Computed properties of MoCo2NiAl2 (I4mm)

MoCo2NiAl2 was modelled from MoRh3Al2 (P4/mmm) by replacing Rh by Ni, then replacing 66.7% of the Ni by Co in an ordered pattern.

How was it computed?
The DFT code relaxed the cell in PBEsol, with the DFT code's soft PAW datasets, plane waves to 420 eV, Gaussian smearing of 0.1 eV. A copy was also relaxed with the hybrid HSE06 and the machine-learned potential SevenNet-l3i5.

Computing times, on virtual CPUs of a shared AMD EPYC server
Method | k-points | One run
PBEsol | 8×8×8 | 3.1 min on 1 CPU
HSE06 | 8×8×8 | 2.9 min on 16 CPUs
HSE12 | 8×8×8 | 2.9 min on 16 CPUs
SevenNet-l3i5 | n/a | under 1 s on 1 CPU
One run is the wall time to compute the 12-atom cell from scratch, at fixed geometry with those k-points, plus any analysis of its bands, orbitals and charges, which differs between methods.

HSE06 tends to make a metal's bands too wide and its moments too large, so a GGA is often nearer to measurement. Bulk MoCo2NiAl2 was computed with parallel spins. At its relaxed geometry under PBEsol, the lower of two antiparallel starts ends within 15 meV per magnetic atom, so the true order is left open.

Where are the atoms?
Tetragonal, I4mm (No. 107), with a = 3.854 Å, c = 19.057 Å
Al 4b (0, 1/2, 0.1699), 4b (0, 1/2, 0.3291)
Mo 4b (0, 1/2, 0.0013)
Co 2a (0, 0, 0.2497), 2a (0, 0, 0.0926), 2a (0, 0, 0.5905), 2a (0, 0, 0.9107)
Ni 2a (0, 0, 0.7498), 2a (0, 0, 0.4062)

What does the calculation predict?
Formation energy (eV/atom): PBEsol gives −0.406, SevenNet-l3i5 gives −0.381
Spin moment per atom (μB): PBEsol gives 0.07, HSE06 gives 0.61
Volume per atom (Å³): PBEsol gives 11.80, SevenNet-l3i5 gives 12.38
Bulk modulus (GPa): PBEsol gives 211, SevenNet-l3i5 gives 199

It has no band gap in PBEsol. It has none in HSE06 or HSE12 either. The force field EAM disagrees on the bulk modulus, giving 107 GPa. r2SCAN in a DFT program has no result, as its electronic state failed the program's own checks.

What is known of its stability?
At 0 K, PBEsol finds no imaginary vibration at the zone centre. Its PBEsol energy of mixing from MoNi3Al2 and MoCo3Al2 in the P4/mmm structure is +12 meV/atom.